Relaxed structures: CoNi3Ge2Si2

In CoNi3Ge2Si2, every Ni atom was replaced by Ru, Pd or Pt. Each began in the structure of CoNi3Ge2Si2, and the atoms and the lattice relaxed within its symmetry.

CoNi3Ge2Si2 (Pm), relaxed in PBEsol (GPAW):
{"group": "Pm", "cell": {"a": 5.292, "b": 3.271, "c": 5.727, "beta": 90.04}, "sites": [["Co", "1a", 0.9962, 0, 0.8097], ["Ge", "1a", 0.1841, 0, 0.4236], ["Ge", "1b", 0.3068, 0.5, 0.9177], ["Ni", "1a", 0.5179, 0, 0.6878], ["Ni", "1b", 0.5062, 0.5, 0.3099], ["Ni", "1b", 0.9819, 0.5, 0.1892], ["Si", "1a", 0.688, 0, 0.0775], ["Si", "1b", 0.8189, 0.5, 0.5846]]}

CoPd3Ge2Si2 (Pm), relaxed in PBEsol (GPAW):
{"group": "Pm", "cell": {"a": 5.612, "b": 3.371, "c": 6.086, "beta": 90.5}, "sites": [["Co", "1a", 0.995, 0, 0.8072], ["Ge", "1a", 0.1735, 0, 0.4413], ["Ge", "1b", 0.2945, 0.5, 0.9126], ["Pd", "1a", 0.5197, 0, 0.69], ["Pd", "1b", 0.5077, 0.5, 0.3052], ["Pd", "1b", 0.9863, 0.5, 0.1871], ["Si", "1a", 0.6913, 0, 0.0639], ["Si", "1b", 0.8321, 0.5, 0.5929]]}

CoPt3Ge2Si2 (Pm), held on the lattice of CoNi3Ge2Si2, relaxed in PBEsol (GPAW):
{"group": "Pm", "cell": {"a": 5.293, "b": 3.27, "c": 5.729, "beta": 90.04}, "sites": [["Co", "1a", 0.0041, 0, 0.8123], ["Ge", "1a", 0.1642, 0, 0.4401], ["Ge", "1b", 0.3032, 0.5, 0.9078], ["Pt", "1a", 0.5271, 0, 0.6867], ["Pt", "1b", 0.4973, 0.5, 0.3074], ["Pt", "1b", 0.9808, 0.5, 0.1819], ["Si", "1a", 0.6816, 0, 0.0666], ["Si", "1b", 0.8417, 0.5, 0.5973]]}
